Relaxed structures from a DFT study of interstitial F in As2Se3 (P21/c)

They can include metastable forms and reference structures, such as a clean host or a free molecule. Learned potentials proposed many of the starting structures, and made any amorphous part.

A periodic cell (As48FSe72, charge -1), relaxed in r2SCAN+rVV10:
121
Lattice="0.1042 9.9959 12.0943 -0.1042 9.9959 -12.0943 -12.9675 9.9959 -0.0064" pbc="T T T"
Se -2.474 11.998 -10.643
Se -6.493 15.905 -10.243
As -11.425 17.928 -9.216
As -3.822 12.988 -8.862
Se -4.479 10.868 -7.897
Se -12.992 20.493 -7.561
Se -12.786 16.821 -7.506
Se -8.474 16.982 -7.503
Se -2.184 13.635 -7.22
Se -6.642 13.781 -7.215
As -5.984 11.724 -6.18
As -10.464 21.715 -6.202
As -1.593 11.531 -6.118
As -2.692 8.146 -5.883
As -11.461 18.169 -5.923
As -7.076 18.233 -5.92
Se -2.089 16.147 -4.918
Se -6.415 16.186 -4.862
Se -2.1 6.088 -4.806
Se -10.743 16.137 -4.829
Se -8.919 12.929 -4.591
Se -4.594 12.962 -4.582
Se -9 22.966 -4.589
Se -0.278 12.91 -4.525
Se -4.218 9.038 -4.192
Se -12.95 18.979 -4.165
Se -8.6 19.081 -4.223
Se -4.221 19.065 -4.193
As -4.866 6.949 -3.179
As -4.82 16.949 -3.208
As -0.516 16.906 -3.238
As -9.168 16.971 -3.196
As -0.512 6.865 -3.142
As -10.32 11.913 -2.866
As -6.031 11.978 -2.865
As -10.366 21.947 -2.859
As -1.697 11.925 -2.818
As -6.054 21.958 -2.845
Se -2.306 4.033 -1.864
Se -10.9 14.024 -1.872
Se -2.287 14.047 -1.829
Se -6.628 14.082 -1.845
Se -10.961 24.05 -1.835
Se -6.285 7.993 -1.489
Se -1.904 17.924 -1.499
Se -10.543 17.985 -1.46
Se -6.175 18.001 -1.475
Se -1.921 7.902 -1.433
Se -0.116 1.134 -1.203
Se -8.736 11.15 -1.201
Se -4.487 11.176 -1.183
Se -8.776 21.18 -1.186
Se -4.492 21.162 -1.165
Se -0.145 11.145 -1.126
As -12.438 13.189 -0.157
As -3.805 3.22 -0.129
As -8.162 13.212 -0.137
As -3.822 13.215 -0.122
As -12.451 23.196 -0.104
As -8.137 23.231 -0.13
As -4.878 6.783 0.134
As -4.795 16.747 0.123
As -0.515 16.699 0.114
As -9.017 16.849 0.099
As -9.185 26.723 0.123
As -0.608 6.648 0.213
Se -8.59 8.784 1.193
Se -4.319 8.86 1.181
Se -12.857 18.701 1.189
Se -4.112 18.776 1.199
Se -8.347 18.898 1.164
Se -12.863 28.738 1.193
Se -11.073 11.979 1.445
Se -6.77 11.998 1.483
Se -2.441 11.976 1.486
Se -11.039 21.969 1.489
Se -6.709 22.047 1.478
Se -2.036 15.835 1.826
Se -10.454 15.944 1.776
Se -6.318 15.908 1.836
Se -10.691 25.839 1.836
Se -2.273 5.945 1.853
F -12.73 14.582 2.47
As -2.741 8.066 2.84
As -11.206 17.997 2.808
As -6.999 8.018 2.852
As -2.565 17.943 2.88
As -6.858 18.028 2.856
As -12.631 12.863 3.2
As -8.205 12.987 3.202
As -3.835 12.999 3.212
As -12.45 22.976 3.211
As -8.12 23.022 3.213
Se -8.778 10.873 4.203
Se -4.441 10.889 4.211
Se -0.084 10.861 4.2
Se -8.696 20.885 4.18
Se -12.603 16.988 4.53
Se -8.318 17.009 4.543
Se -4.09 7.019 4.589
Se -3.998 16.939 4.592
Se -11.021 13.745 4.829
Se -6.616 13.784 4.862
Se -2.25 13.762 4.877
Se -10.895 23.753 4.896
As -5.965 11.743 5.924
As -1.597 11.706 5.917
As -10.207 21.694 5.912
As -2.64 8.218 6.157
As -11.246 18.2 6.153
As -6.941 18.216 6.177
Se -10.594 16.14 7.193
Se -6.312 16.159 7.226
Se -0.194 12.913 7.524
Se -4.543 12.957 7.517
Se -12.781 19.027 7.868
Se -8.462 19.049 7.897
As -9.052 16.925 8.886
As -1.601 11.903 9.247
Se -6.513 14.082 10.251
Se -10.477 17.937 10.602

A periodic cell (As48FSe72, charge +1), relaxed in r2SCAN+rVV10:
121
Lattice="0.1042 9.9959 12.0943 -0.1042 9.9959 -12.0943 -12.9675 9.9959 -0.0064" pbc="T T T"
Se -2.479 12.026 -10.618
Se -6.459 15.919 -10.252
As -11.357 18.012 -9.255
As -3.886 13.042 -8.896
Se -4.482 10.918 -7.907
Se -0.156 10.904 -7.896
Se -12.766 16.995 -7.534
Se -8.443 17.014 -7.521
Se -6.617 13.816 -7.202
Se -2.327 13.803 -7.213
As -1.68 11.741 -6.183
As -5.965 11.753 -6.166
As -10.316 21.742 -6.2
As -2.728 8.247 -5.924
As -11.377 18.228 -5.941
As -7.061 18.246 -5.911
Se -2.079 6.201 -4.863
Se -10.742 16.181 -4.863
Se -6.409 16.202 -4.855
Se -2.084 16.201 -4.857
Se -4.587 12.984 -4.56
Se -0.298 12.981 -4.577
Se -8.915 22.969 -4.585
Se -8.854 13.036 -4.502
Se -4.227 9.11 -4.197
Se -12.883 19.086 -4.219
Se -8.594 19.092 -4.197
Se -4.249 19.099 -4.198
As -4.811 6.995 -3.195
As -0.503 6.979 -3.197
As -9.139 16.968 -3.201
As -4.833 16.985 -3.188
As -0.508 16.986 -3.192
As -10.418 22.032 -2.923
As -10.306 12.002 -2.803
As -6.004 11.968 -2.841
As -1.695 11.968 -2.843
As -5.986 21.948 -2.836
Se -6.584 14.094 -1.851
Se -10.999 24.15 -1.939
Se -2.267 4.095 -1.847
Se -10.907 14.121 -1.824
Se -2.207 14.083 -1.794
Se -6.223 8.006 -1.472
Se -1.91 7.994 -1.472
Se -10.545 17.989 -1.474
Se -6.245 17.999 -1.471
Se -1.915 17.996 -1.472
Se -0.082 1.206 -1.171
Se -4.434 11.195 -1.173
Se -0.089 11.151 -1.216
Se -4.429 21.198 -1.156
Se -8.752 11.206 -1.143
Se -8.923 21.301 -1.107
As -12.386 23.204 -0.197
As -3.768 3.264 -0.117
As -3.791 13.242 -0.118
As -12.427 13.257 -0.114
As -8.085 13.264 -0.113
As -8.08 23.373 -0.129
As -4.833 6.771 0.126
As -0.525 6.759 0.128
As -9.153 16.751 0.125
As -4.837 16.776 0.129
As -0.539 16.759 0.141
As -9.144 26.79 0.118
Se -10.683 21.853 1.099
Se -8.498 8.837 1.188
Se -4.179 8.813 1.185
Se -12.826 18.79 1.187
Se -8.486 18.798 1.174
Se -4.216 18.832 1.181
Se -12.828 28.797 1.179
Se -11.034 12.026 1.481
Se -6.698 12.03 1.484
Se -2.434 12.011 1.485
Se -6.731 22.069 1.458
Se -10.658 15.894 1.846
Se -6.345 15.905 1.848
Se -2.079 15.937 1.842
Se -10.654 25.908 1.81
Se -2.033 5.906 1.85
F -0.013 13.709 2.7
As -2.635 18.053 2.841
As -6.933 8.04 2.85
As -2.618 8.021 2.855
As -11.253 18.002 2.852
As -6.918 18.021 2.851
As -12.446 13.033 3.205
As -8.113 13.039 3.204
As -3.829 13.028 3.206
As -11.848 22.481 3.235
As -8.078 23.092 3.215
Se -0.154 10.768 4.227
Se -8.701 10.908 4.179
Se -4.384 10.896 4.2
Se -8.736 20.967 4.198
Se -4.027 7.016 4.58
Se -12.657 16.99 4.575
Se -8.331 17.015 4.575
Se -4.029 17.027 4.573
Se -10.872 13.807 4.876
Se -6.558 13.804 4.896
Se -2.275 13.85 4.876
Se -10.9 23.81 4.944
As -5.906 11.733 5.907
As -1.625 11.848 5.949
As -10.121 21.783 6.042
As -2.633 8.245 6.178
As -11.275 18.24 6.171
As -6.934 18.25 6.167
Se -10.597 16.208 7.228
Se -6.281 16.21 7.232
Se -4.502 12.952 7.521
Se -0.196 13 7.536
Se -12.789 19.098 7.885
Se -8.444 19.124 7.879
As -9.035 17.016 8.893
As -1.576 11.96 9.278
Se -6.483 14.09 10.212
Se -10.447 18.016 10.615

A periodic cell (As48FSe72, charge +3), relaxed in r2SCAN+rVV10:
121
Lattice="0.1042 9.9959 12.0943 -0.1042 9.9959 -12.0943 -12.9675 9.9959 -0.0064" pbc="T T T"
Se -2.55 12.05 -10.614
Se -6.54 15.894 -10.279
As -11.364 18.007 -9.164
As -3.992 13.017 -8.953
Se -4.55 10.904 -7.975
Se -0.227 10.939 -7.899
Se -12.804 16.997 -7.478
Se -8.469 16.972 -7.517
Se -2.215 13.828 -7.31
Se -6.867 13.734 -7.24
As -6.182 11.643 -6.306
As -1.642 11.744 -6.112
As -10.314 21.711 -6.134
As -2.777 8.233 -5.903
As -11.406 18.235 -5.894
As -7.053 18.187 -5.936
Se -4.005 14.679 -5.807
F -2.072 16.956 -5.059
Se -2.127 6.183 -4.86
Se -10.743 16.182 -4.862
Se -6.427 16.147 -4.771
Se -4.625 12.682 -4.69
Se -8.995 12.968 -4.629
Se -0.313 12.993 -4.529
Se -8.932 22.958 -4.546
Se -4.3 9.077 -4.192
Se -12.919 19.077 -4.182
Se -8.519 19.052 -4.201
Se -4.188 19.106 -4.213
As -4.877 6.969 -3.177
As -0.549 6.956 -3.198
As -9.196 16.96 -3.182
As -4.763 16.994 -3.191
As -10.364 12.003 -2.883
As -12.825 27.151 -2.851
As -1.725 11.943 -2.816
As -10.359 21.958 -2.835
As -6.016 21.96 -2.847
As -6.433 11.923 -2.606
Se -2.389 14.047 -1.85
Se -2.271 4.101 -1.847
Se -10.896 14.088 -1.832
Se -6.713 14.166 -1.785
Se -10.964 24.073 -1.832
Se -1.948 7.957 -1.465
Se -10.595 17.99 -1.474
Se -6.159 17.988 -1.486
Se -1.639 17.967 -1.461
Se -6.272 7.98 -1.447
Se -8.598 11.239 -1.25
Se -0.157 11.17 -1.165
Se -8.788 21.18 -1.174
Se -4.453 21.198 -1.16
Se -0.152 1.193 -1.141
Se -4.676 11.17 -1.147
As -3.828 3.286 -0.162
As -12.441 13.239 -0.132
As -3.906 13.233 -0.13
As -12.48 23.213 -0.118
As -8.136 23.235 -0.143
As -8.156 13.305 0.003
As -4.868 6.743 0.141
As -0.53 6.728 0.109
As -4.787 16.741 0.13
As -9.192 16.751 0.111
As -9.266 26.664 0.159
As -0.475 16.654 0.283
Se -8.63 8.769 1.144
Se -4.199 8.792 1.195
Se -12.871 18.777 1.172
Se -8.521 18.793 1.155
Se -4.128 18.793 1.156
Se -12.816 28.752 1.233
Se -11.02 11.981 1.448
Se -2.478 12.004 1.438
Se -6.749 12.022 1.523
Se -11.092 21.971 1.468
Se -6.75 22.006 1.473
Se -2.058 5.882 1.833
Se -10.693 15.883 1.828
Se -6.325 15.896 1.825
Se -2.077 15.865 1.903
Se -10.696 25.867 1.923
As -7.026 8.01 2.813
As -2.541 8.042 2.777
As -11.282 17.997 2.828
As -6.93 18.021 2.806
As -2.63 18.002 2.885
As -8.277 22.952 3.144
As -12.355 13.029 3.19
As -3.838 13.011 3.21
As -12.511 22.984 3.186
As -8.139 13.029 3.278
Se -8.862 20.821 4.129
Se -8.709 10.887 4.231
Se -4.4 10.89 4.215
Se -0.114 10.875 4.209
Se -8.318 16.995 4.54
Se -3.964 7.139 4.592
Se -12.654 16.993 4.591
Se -4.072 17.007 4.589
Se -10.848 13.775 4.902
Se -6.554 13.798 4.921
Se -2.245 13.801 4.862
Se -10.943 23.769 4.863
As -1.604 11.765 5.933
As -10.32 21.695 5.878
As -5.892 11.74 5.951
As -2.558 8.389 6.14
As -11.173 18.2 6.121
As -6.934 18.229 6.148
Se -10.51 16.159 7.205
Se -6.41 16.19 7.283
Se -4.497 12.983 7.536
Se -0.183 12.973 7.538
Se -12.648 19.097 7.888
Se -8.484 19.135 7.857
As -8.96 17.001 8.859
As -1.604 11.971 9.26
Se -6.502 14.08 10.246
Se -10.568 18.044 10.564

A periodic cell (As48FSe72, atomic moments summing to 0.7 μB), relaxed in r2SCAN+rVV10:
121
Lattice="0.1042 9.9959 12.0943 -0.1042 9.9959 -12.0943 -12.9675 9.9959 -0.0064" pbc="T T T"
Se -2.468 11.981 -10.666
Se -6.493 15.887 -10.26
As -11.402 17.928 -9.247
As -3.809 12.985 -8.9
Se -4.441 10.885 -7.895
Se -0.194 10.493 -7.643
Se -12.783 16.862 -7.526
Se -8.47 16.966 -7.521
Se -2.056 13.64 -7.33
Se -6.642 13.783 -7.233
As -5.989 11.731 -6.196
As -10.389 21.676 -6.178
As -1.657 11.591 -6.094
As -2.735 8.161 -5.908
As -11.418 18.139 -5.928
As -7.079 18.213 -5.932
Se -2.105 16.133 -4.913
Se -6.422 16.171 -4.868
Se -2.113 6.113 -4.838
Se -10.728 16.117 -4.843
Se -8.938 12.923 -4.584
Se -4.609 12.967 -4.589
Se -8.986 22.936 -4.594
Se -0.273 12.888 -4.527
Se -4.248 9.041 -4.205
Se -12.919 18.99 -4.192
Se -8.605 19.067 -4.231
Se -4.242 19.054 -4.207
As -4.878 6.944 -3.193
As -0.524 6.882 -3.174
As -4.837 16.941 -3.209
As -0.535 16.901 -3.232
As -9.159 16.957 -3.199
As -10.358 11.92 -2.865
As -6.025 11.962 -2.865
As -6.033 21.941 -2.858
As -1.702 11.909 -2.808
As -10.358 21.92 -2.841
Se -2.285 4.043 -1.887
Se -10.939 14.033 -1.861
Se -6.633 14.073 -1.856
Se -10.946 24.041 -1.851
Se -2.279 14.043 -1.839
Se -1.926 7.914 -1.459
Se -6.291 7.984 -1.495
Se -1.925 17.917 -1.493
Se -10.558 17.97 -1.477
Se -6.213 17.99 -1.485
Se -0.147 1.122 -1.218
Se -8.789 11.163 -1.179
Se -4.476 11.169 -1.191
Se -8.757 21.164 -1.188
Se -4.463 21.154 -1.185
Se -0.137 11.132 -1.137
As -3.79 3.22 -0.161
As -12.499 13.183 -0.181
As -8.148 13.222 -0.139
As -3.811 13.213 -0.13
As -12.44 23.186 -0.12
As -8.113 23.22 -0.143
As -4.88 6.774 0.121
As -4.839 16.742 0.12
As -0.545 16.682 0.116
As -9.068 16.818 0.099
As -9.187 26.714 0.115
As -0.602 6.665 0.183
Se -8.572 8.775 1.18
Se -4.305 8.845 1.172
Se -12.859 18.705 1.185
Se -4.163 18.777 1.184
Se -8.423 18.863 1.172
Se -12.86 28.724 1.174
Se -11.139 11.936 1.434
Se -6.762 11.989 1.471
Se -2.43 11.975 1.474
Se -11.035 21.96 1.472
Se -6.697 22.029 1.468
Se -2.248 5.926 1.833
Se -2.068 15.828 1.825
Se -10.526 15.913 1.775
Se -6.356 15.892 1.835
Se -10.688 25.826 1.83
F -12.786 14.424 2.508
As -6.984 8.001 2.839
As -2.729 8.045 2.83
As -11.227 17.978 2.815
As -6.904 18.015 2.849
As -2.61 17.946 2.851
As -8.176 12.982 3.195
As -3.828 12.995 3.2
As -12.451 22.968 3.191
As -8.118 23.011 3.196
As -12.552 12.775 3.276
Se -8.76 10.858 4.191
Se -4.424 10.877 4.195
Se -0.077 10.852 4.185
Se -8.687 20.879 4.178
Se -12.628 16.961 4.536
Se -8.349 16.991 4.544
Se -4.087 6.995 4.575
Se -4.033 16.948 4.575
Se -11.005 13.718 4.868
Se -6.606 13.768 4.863
Se -2.242 13.757 4.861
Se -10.892 23.748 4.871
As -5.936 11.722 5.914
As -1.592 11.699 5.898
As -10.215 21.694 5.898
As -2.651 8.197 6.152
As -11.272 18.19 6.151
As -6.971 18.21 6.167
Se -10.621 16.138 7.202
Se -6.327 16.158 7.216
Se -0.192 12.914 7.503
Se -4.53 12.953 7.502
Se -12.81 19.02 7.862
Se -8.487 19.051 7.89
As -9.063 16.927 8.883
As -1.615 11.906 9.214
Se -6.492 14.072 10.233
Se -10.487 17.927 10.603

A periodic cell (As24FSe36, charge -1), relaxed in r2SCAN+rVV10:
61
Lattice="0 9.9959 0 0.1042 0 12.0943 12.9675 0 0.0064" pbc="T T T"
As 4.016 6.94 0.14
As 8.135 6.915 0.096
As 12.38 6.246 0.474
Se 0.086 8.443 1.17
Se 4.569 9.031 1.178
Se 8.734 8.961 1.186
Se 1.912 1.917 1.489
Se 10.526 2.063 1.46
Se 6.244 2.205 1.464
Se 10.337 5.873 1.803
Se 6.607 6.052 1.833
Se 2.734 5.973 1.895
F 0.1 5.269 2.042
As 1.756 7.989 2.845
As 10.246 8.019 2.852
As 6.087 8.173 2.858
As 0.414 2.895 3.181
As 9.181 3.1 3.213
As 4.819 3.157 3.197
Se 4.285 1.013 4.177
Se 8.54 0.993 4.205
Se 12.883 0.768 4.255
Se 0.401 6.938 4.569
Se 8.841 7.094 4.62
Se 4.656 7.164 4.575
Se 1.961 3.801 4.84
Se 10.819 3.782 4.857
Se 6.39 3.928 4.872
As 11.365 1.7 5.923
As 2.716 1.776 5.876
As 7.035 1.864 5.911
As 1.697 8.214 6.208
As 10.365 8.222 6.193
As 6.04 8.362 6.205
Se 10.916 6.149 7.249
Se 2.445 6.194 7.243
Se 6.714 6.314 7.24
Se 4.088 3.013 7.49
Se 8.463 3.055 7.515
Se 12.772 2.887 7.552
Se 0.148 9 7.914
Se 4.488 9.164 7.908
Se 8.896 9.203 7.87
As 3.969 7.032 8.926
As 8.277 7.129 8.922
As 12.496 6.903 8.98
As 2.73 1.954 9.223
As 7.019 2.076 9.222
As 11.371 1.839 9.263
Se 2.093 4.038 10.239
Se 10.847 4.002 10.218
Se 6.415 4.201 10.211
Se 6.843 8.199 10.569
Se 11.171 7.847 10.694
Se 2.514 7.955 10.651
Se 12.941 1.055 10.933
Se 4.33 1.248 10.9
Se 8.535 1.244 10.911
As 4.901 3.338 11.924
As 9.265 3.289 11.916
As 0.623 3.112 11.959

A periodic cell (As24FSe36, charge -1), relaxed in r2SCAN+rVV10:
61
Lattice="0 9.9959 0 0.1042 0 12.0943 12.9675 0 0.0064" pbc="T T T"
As 12.38 6.649 0.203
As 8.029 6.712 0.195
As 3.691 6.831 0.222
F 3.533 3.83 1.169
Se 8.741 8.773 1.184
Se 12.925 8.779 1.154
Se 4.371 8.916 1.193
Se 10.596 1.95 1.416
Se 1.748 1.67 1.467
Se 6.263 2.272 1.451
Se 10.847 5.841 1.92
Se 6.47 5.988 1.926
Se 2.195 6.048 1.979
As 10.272 7.989 2.884
As 5.925 8.143 2.877
As 1.546 8.164 2.865
As 0.483 2.861 3.15
As 9.224 2.99 3.127
As 4.95 3.167 3.298
Se 8.64 0.867 4.114
Se 12.875 0.806 4.248
Se 4.388 0.999 4.221
Se 8.842 7.009 4.607
Se 0.231 7.051 4.607
Se 4.535 7.111 4.603
Se 2.043 3.755 4.797
Se 10.822 3.763 4.793
Se 6.634 3.822 4.904
As 7.231 1.738 5.9
As 11.365 1.726 5.924
As 2.801 1.771 5.902
As 10.274 8.213 6.205
As 1.62 8.255 6.22
As 5.957 8.291 6.23
Se 10.909 6.138 7.229
Se 2.325 6.193 7.228
Se 6.544 6.214 7.265
Se 8.718 2.927 7.409
Se 12.823 2.915 7.491
Se 4.176 3.026 7.497
Se 0.083 9.013 7.948
Se 8.773 9.043 7.916
Se 4.443 9.093 7.974
As 8.16 6.904 8.926
As 12.487 6.866 8.913
As 3.841 6.966 8.962
As 11.406 1.921 9.216
As 7.229 2.098 9.17
As 2.845 1.993 9.268
Se 6.971 4.227 10.11
Se 10.924 4.045 10.238
Se 2.096 4.06 10.258
Se 11.077 7.828 10.653
Se 6.785 7.949 10.663
Se 2.408 8.006 10.662
Se 12.979 1.072 10.841
Se 8.715 1.167 10.869
Se 4.461 1.431 10.961
As 9.295 3.24 11.891
As 4.979 3.597 11.94
As 0.619 3.067 11.972

A periodic cell (As24FSe36, charge +1), relaxed in r2SCAN+rVV10:
61
Lattice="0 9.9959 0 0.1042 0 12.0943 12.9675 0 0.0064" pbc="T T T"
As 3.722 6.637 0.202
As 12.444 6.709 0.161
Se 4.208 8.82 1.096
Se 0.064 8.793 1.175
Se 8.622 8.645 1.416
Se 10.561 1.937 1.486
Se 1.904 1.983 1.475
Se 6.21 1.974 1.471
F 5.602 5.293 1.889
Se 10.914 5.83 1.866
Se 2.145 5.853 1.888
Se 7.064 6.652 2.007
As 10.519 7.926 2.95
As 1.613 7.998 2.863
As 5.652 8.536 2.956
As 0.471 2.969 3.185
As 4.81 3.033 3.167
As 9.17 2.99 3.198
Se 4.21 0.922 4.222
Se 8.568 0.905 4.234
Se 12.889 0.86 4.233
Se 4.571 7.083 4.529
Se 0.21 6.978 4.595
Se 9.06 7.035 4.654
Se 2.034 3.794 4.846
Se 6.401 3.845 4.805
Se 10.726 3.788 4.878
As 11.371 1.744 5.934
As 2.678 1.774 5.936
As 7.027 1.816 5.911
As 1.634 8.219 6.198
As 5.956 8.274 6.184
As 10.453 8.269 6.24
Se 6.663 6.199 7.146
Se 2.291 6.148 7.216
Se 10.996 6.179 7.279
Se 4.106 2.984 7.513
Se 8.451 3.005 7.524
Se 12.772 2.968 7.535
Se 4.438 9.038 7.922
Se 8.842 9.118 7.851
Se 0.17 9.046 7.952
As 8.237 6.989 8.776
As 3.871 6.893 8.895
As 12.554 6.921 8.963
As 2.727 1.946 9.237
As 11.366 1.948 9.249
As 7.065 1.97 9.254
Se 2.13 4.053 10.246
Se 6.504 4.082 10.273
Se 10.781 4.053 10.273
Se 6.806 8.039 10.507
Se 2.481 7.869 10.638
Se 11.12 7.953 10.669
Se 4.316 1.182 10.883
Se 8.623 1.159 10.942
Se 12.934 1.162 10.915
As 8.282 6.827 11.919
As 0.615 3.205 11.962
As 4.949 3.221 11.961
As 9.275 3.197 11.998

A periodic cell (As24FSe36, charge +3), relaxed in r2SCAN+rVV10:
61
Lattice="0 9.9959 0 0.1042 0 12.0943 12.9675 0 0.0064" pbc="T T T"
As 3.733 6.724 0.132
As 8.074 6.787 0.061
As 8.683 3.028 0.178
As 12.468 6.623 0.316
Se 4.283 8.809 1.147
Se 8.755 8.845 1.058
Se 0.116 8.738 1.223
Se 6.372 1.967 1.389
Se 1.975 1.899 1.48
Se 10.382 2.06 1.539
Se 6.512 5.962 1.75
Se 2.28 5.858 1.876
Se 10.764 5.908 1.886
As 5.927 8.078 2.774
As 10.26 8.088 2.793
As 1.686 7.981 2.898
As 0.599 2.998 3.171
As 4.927 3.088 3.15
As 9.149 3.24 3.338
Se 4.387 0.934 4.132
Se 8.598 1.054 4.204
Se 12.872 0.93 4.259
Se 4.587 7.056 4.522
Se 8.749 7.189 4.499
Se 0.234 6.978 4.591
Se 2.207 3.803 4.782
Se 6.405 3.899 4.85
Se 10.842 3.962 4.884
As 2.865 1.76 5.849
As 11.278 1.817 5.84
As 7.026 1.824 5.909
As 10.133 8.461 6.019
As 1.68 8.18 6.143
As 5.953 8.318 6.12
F 10.61 7.002 6.922
Se 2.402 6.152 7.22
Se 6.587 6.265 7.181
Se 4.205 2.984 7.497
Se 8.457 3.051 7.482
Se 12.83 2.946 7.552
Se 4.421 9.148 7.835
Se 8.706 9.228 7.831
Se 0.097 8.917 7.858
Se 11.559 4.839 8.066
As 8.172 7.071 8.81
As 3.957 7.028 8.862
As 2.839 1.913 9.214
As 7.084 1.998 9.163
As 0.277 6.993 9.235
As 11.172 1.862 9.498
Se 6.52 4.083 10.22
Se 2.182 3.993 10.268
Se 10.934 4.133 10.316
Se 11.368 7.742 10.588
Se 6.782 8.016 10.559
Se 2.467 8.073 10.569
Se 8.825 1.179 10.783
Se 4.408 1.141 10.869
Se 12.831 1.099 11.018
As 4.974 3.221 11.899
As 0.682 3.151 12.005

A periodic cell (As24FSe36, charge +3), relaxed in r2SCAN+rVV10:
61
Lattice="0 9.9959 0 0.1042 0 12.0943 12.9675 0 0.0064" pbc="T T T"
As 12.406 6.639 0.094
As 8.102 6.804 0.098
F 4.094 7.988 0.898
Se 0.116 8.685 1.122
Se 8.835 8.839 1.145
Se 1.814 1.871 1.458
Se 10.515 2.021 1.502
Se 6.359 2.074 1.48
Se 2.2 5.729 1.778
Se 10.85 5.848 1.806
Se 6.523 6.084 1.822
Se 5.113 0.162 1.978
As 1.694 7.882 2.764
As 10.385 7.981 2.811
As 0.455 2.941 3.129
As 9.138 3.111 3.217
As 6.692 8.027 3.175
As 4.428 3.09 3.466
Se 4.274 0.789 4.165
Se 12.845 0.872 4.2
Se 8.49 1.011 4.235
Se 0.299 6.948 4.514
Se 8.945 6.929 4.535
Se 4.835 7.255 4.518
Se 2.231 3.743 4.745
Se 10.754 3.846 4.844
Se 6.099 3.892 4.974
As 6.934 1.828 5.928
As 11.342 1.776 5.891
As 1.695 8.182 6.112
As 10.314 8.256 6.178
As 6.057 8.382 6.333
As 2.036 1.96 6.38
Se 2.412 6.125 7.097
Se 10.879 6.179 7.206
Se 6.713 6.264 7.219
Se 12.9 3.046 7.412
Se 8.376 3.071 7.468
Se 3.829 2.902 7.652
Se 0.158 9.007 7.816
Se 8.851 9.13 7.911
Se 4.399 9.061 7.958
As 3.907 6.869 8.838
As 12.518 6.889 8.834
As 8.237 7.01 8.931
As 7.107 1.941 9.198
As 11.282 1.886 9.296
As 2.642 1.73 9.473
Se 6.425 4.01 10.249
Se 10.877 4.088 10.231
Se 2.072 3.912 10.322
Se 2.392 7.758 10.545
Se 11.159 7.905 10.574
Se 6.78 8.008 10.628
Se 8.881 1.194 10.721
Se 4.364 0.998 10.971
Se 12.788 1.073 10.959
As 4.888 3.137 11.906
As 9.324 3.251 11.923
As 0.496 3.153 12.002
As 3.775 6.514 12.088

A periodic cell (As24FSe36, atomic moments summing to 0.7 μB), relaxed in r2SCAN+rVV10:
61
Lattice="0 9.9959 0 0.1042 0 12.0943 12.9675 0 0.0064" pbc="T T T"
As 3.823 6.759 0.174
As 12.484 6.805 0.165
As 8.188 6.875 0.184
F 8.635 4.395 0.779
Se 4.448 8.843 1.17
Se 0.207 8.868 1.166
Se 8.783 8.957 1.212
Se 6.213 1.977 1.512
Se 10.522 2.005 1.526
Se 1.87 2.09 1.487
Se 2.297 5.937 1.891
Se 6.657 6.033 1.898
Se 10.986 6.038 1.897
As 1.739 8.076 2.863
As 6.013 8.125 2.871
As 10.379 8.157 2.86
As 4.793 3.045 3.194
As 9.07 3.015 3.226
As 0.462 3.092 3.209
Se 4.171 0.949 4.219
Se 8.511 0.89 4.232
Se 12.855 0.967 4.212
Se 0.311 7.071 4.573
Se 4.638 7.056 4.587
Se 8.986 7.074 4.553
Se 6.345 3.799 4.883
Se 10.643 3.822 4.883
Se 2.035 3.859 4.883
As 6.986 1.734 5.921
As 2.664 1.803 5.936
As 11.316 1.774 5.923
As 6.048 8.233 6.207
As 10.386 8.226 6.195
As 1.712 8.262 6.206
Se 2.359 6.192 7.222
Se 6.705 6.159 7.217
Se 11.06 6.17 7.237
Se 8.395 2.896 7.54
Se 4.083 3.002 7.545
Se 12.695 2.982 7.559
Se 8.864 9.03 7.906
Se 0.211 9.1 7.935
Se 4.529 9.054 7.929
As 3.928 6.932 8.908
As 8.258 6.908 8.91
As 12.602 6.969 8.924
As 6.944 1.838 9.2
As 11.31 1.932 9.273
As 2.68 1.994 9.269
Se 2.112 4.124 10.249
Se 6.619 3.97 10.33
Se 10.622 4.023 10.275
Se 6.789 7.886 10.598
Se 2.542 7.96 10.63
Se 11.181 7.986 10.625
Se 8.413 0.741 10.743
Se 4.245 1.193 10.934
Se 12.9 1.199 10.948
As 9.156 2.895 11.87
As 0.578 3.277 11.948
As 4.981 3.228 11.972

A periodic cell (As24FSe36, atomic moments summing to 0.7 μB), relaxed in r2SCAN+rVV10:
61
Lattice="0 9.9959 0 0.1042 0 12.0943 12.9675 0 0.0064" pbc="T T T"
As 12.347 6.741 0.137
As 3.722 6.798 0.139
As 8.052 6.765 0.133
Se 2.164 1.887 1.063
Se 0.025 8.793 1.18
Se 4.389 8.846 1.184
Se 8.705 8.814 1.176
Se 10.502 1.991 1.472
Se 6.209 2.071 1.496
Se 2.205 5.922 1.829
Se 6.526 5.936 1.853
Se 10.833 5.91 1.858
F 12.936 3.489 2.725
As 1.577 8.007 2.862
As 10.257 8.023 2.86
As 5.953 8.057 2.852
As 9.133 3.032 3.19
As 4.812 3.102 3.199
As 1.142 2.317 3.337
Se 8.513 0.921 4.195
Se 4.144 0.991 4.204
Se 12.612 0.657 4.354
Se 0.211 6.948 4.579
Se 8.854 7.02 4.588
Se 4.546 7.052 4.577
Se 6.362 3.84 4.884
Se 10.68 3.814 4.861
Se 1.959 3.872 4.991
As 7.038 1.784 5.922
As 11.222 1.794 5.988
As 2.8 1.872 6.055
As 1.57 8.246 6.164
As 10.282 8.212 6.188
As 5.95 8.272 6.177
Se 2.269 6.216 7.236
Se 6.594 6.225 7.231
Se 10.92 6.157 7.242
Se 8.449 3.02 7.496
Se 12.707 2.962 7.539
Se 4.228 3.097 7.567
Se 0.07 9.072 7.897
Se 4.415 9.132 7.871
Se 8.787 9.1 7.903
As 3.836 7.025 8.903
As 8.177 6.987 8.899
As 12.48 6.951 8.913
As 2.8 2.038 9.231
As 7.043 1.997 9.235
As 11.319 1.963 9.273
Se 2.156 4.147 10.187
Se 6.514 4.127 10.234
Se 10.775 4.082 10.286
Se 2.426 8.024 10.626
Se 6.768 7.996 10.613
Se 11.069 7.978 10.622
Se 4.419 1.24 10.849
Se 8.583 1.186 10.916
Se 12.952 1.192 10.87
As 0.683 3.229 11.918
As 4.969 3.303 11.939
As 9.235 3.227 11.985
